Tetragonal Y4ScS4 from first principles

The starting structure is a calculated one from the Alexandria database (agm006033093).

r2SCAN: meta-GGA DFT (our DFT code), gave the structure
HSE06: hybrid DFT (our DFT code), at the r2SCAN geometry
PBEsol: plane-wave DFT (our DFT code), relaxed for itself
PET-MAD-S 1.6: machine-learned potential, relaxed for itself

Computing times, on virtual CPUs of a shared AMD EPYC server
Method | k-points | One run
r2SCAN (our DFT code) | 7×7×7 | 52 s on 1 CPU
r2SCAN (VASP) | 7×7×7 | not given
PBEsol (our DFT code) | 7×7×7 | 42 s on 1 CPU
TASK (VASP) | 7×7×7 | not given
r2SCAN+SOC (our DFT code) | 7×7×7 | 65 s on 2 CPUs
HSE06 (our DFT code) | 7×7×7 | 41 s on 8 CPUs
HISS (our DFT code) | 7×7×7 | 42 s on 8 CPUs
PET-MAD-S 1.6 | n/a | under 1 s on 1 CPU
One run is the wall time to compute the 9-atom cell from scratch, at fixed geometry with those k-points, plus any analysis of its bands, orbitals and charges, which differs between methods.

The formation energy's elemental references include the S8 molecule. HSE06 tends to make a metal's bands too wide and its moments too large, so a GGA is often nearer to measurement. The density of states is a broadened average over interpolated bands, and can be 20% or more from the value at the Fermi level itself.

Property | Method and value
Formation energy (eV/atom) | r2SCAN gives −2.003, PBEsol gives −1.883, PET-MAD-S 1.6 gives −2.028
Volume per atom (Å³) | r2SCAN gives 22.10, PBEsol gives 21.33, PET-MAD-S 1.6 gives 22.40
Bulk modulus (GPa) | PBEsol gives 89, PET-MAD-S 1.6 gives 77
Density of states at E_F (states/eV per atom) | r2SCAN gives 0.62, HSE06 gives 0.52, PBEsol gives 0.60
Shear modulus (GPa) | PBEsol gives 46, PET-MAD-S 1.6 gives 50
Debye temperature from elasticity (K) | PBEsol gives 379, PET-MAD-S 1.6 gives 397

It has no band gap in r2SCAN, and the states at the Fermi level are mainly Y d and Sc d. It has none in HSE06 or HISS either.

At 0 K, PBEsol finds no imaginary vibration at the zone centre.

data_Y4ScS4
_symmetry_space_group_name_H-M 'I4/m'
_symmetry_Int_Tables_number 87
_cell_length_a 8.515
_cell_length_b 8.515
_cell_length_c 5.487
_cell_angle_alpha 90
_cell_angle_beta 90
_cell_angle_gamma 90
loop_
_atom_site_label
_atom_site_fract_x
_atom_site_fract_y
_atom_site_fract_z
S1 0.0955 0.293 0
Sc1 0 0 0
Y1 0.4018 0.2018 0